CuAg3Cd2Ge2S2Te6 (P1)

CuAg3Cd2Ge2S2Te6 was built from Cu2CdGeSTe3 (Cm) by replacing 75% of the Cu by Ag in an ordered pattern.

Method
Structure relaxed by HSE06 in the program VASP. Relaxed separately: r2SCAN (VASP) and the machine-learned potential MACE-MPA-0.

Computing times, on virtual CPUs of a shared Intel Xeon server
Method | k-points | One run
HSE06 (VASP) | 2×2×2 | not given
r2SCAN (VASP) | 4×4×3 | not given
TASK (GPAW) | 4×4×3 | 18 min on 8 CPUs
MACE-MPA-0 | n/a | under 1 s on 1 CPU
One run is the wall time to compute the 16-atom cell from scratch, at fixed geometry with those k-points, plus any analysis of its bands, orbitals and charges, which differs between methods. Semilocal runs correct the energies, forces and stresses of HSE06 (VASP) for a coarse k-mesh, and a single run's time leaves them out.

Spin-orbit coupling is left out of the properties listed below, though the crystal holds Te. The formation energy's elemental references include the S8 molecule. The HSE06 k-mesh is coarse, which can put its gap about 0.05 eV off.

Structure
The crystal is triclinic (P1). Its primitive cell in POSCAR format:
CuAg3Cd2Ge2S2Te6
1.0
0.1063 -4.4071 6.1194
0.1222 4.3722 6.0931
-8.6282 -0.0159 -0.0093
S Ag Cu Ge Cd Te
2 3 1 2 2 6
Direct
0.1341 0.1021 0.0152
0.6271 0.6315 0.5173
0.2701 0.7165 0.5023
0.782 0.2311 0.0038
0.7244 0.2783 0.5041
0.2253 0.7754 0.0008
0.2373 0.2289 0.2259
0.7311 0.7382 0.7348
0.2294 0.233 0.7561
0.7364 0.7304 0.2525
0.1075 0.1075 0.4672
0.589 0.6137 0.9698
0.6255 0.1008 0.7501
0.1341 0.5969 0.2324
0.0957 0.6346 0.7603
0.5977 0.128 0.2466

Properties
Property | Method and value
Band gap (eV) | HSE06 gives 0.71, r2SCAN gives 0.22
Formation energy (eV/atom) | HSE06 gives −0.297, r2SCAN gives −0.256, MACE-MPA-0 gives −0.234
Volume per atom (Å³) | HSE06 gives 28.91, r2SCAN gives 28.68, MACE-MPA-0 gives 29.84
Bulk modulus (GPa) | MACE-MPA-0 gives 38

In HSE06 the valence edge is mainly Te p.

Stability
At 0 K, MACE-MPA-0 finds no imaginary vibration at the zone centre. Its HSE06 energy of mixing from Cu2CdGeSTe3 and Ag2CdGeSTe3 in the Cm structure is +4 meV/atom.